Relaxed structures: BaGd2Se3

In BaGd2Se3, every Se atom was replaced by S or Te. Each began in the structure of BaGd2Se3, and the atoms and the lattice relaxed within its symmetry.

BaGd2S3 (C2/m), held on the lattice of BaGd2Se3, spin-polarized, relaxed in PBEsol:
{"group": "C2/m", "cell": {"a": 7.267, "b": 4.185, "c": 10.599, "beta": 90.06}, "sites": [["Ba", "2a", 0, 0, 0], ["Gd", "4i", 0.1672, 0.5, 0.3493], ["S", "2c", 0, 0, 0.5], ["S", "4i", 0.1665, 0.5, 0.7993]]}
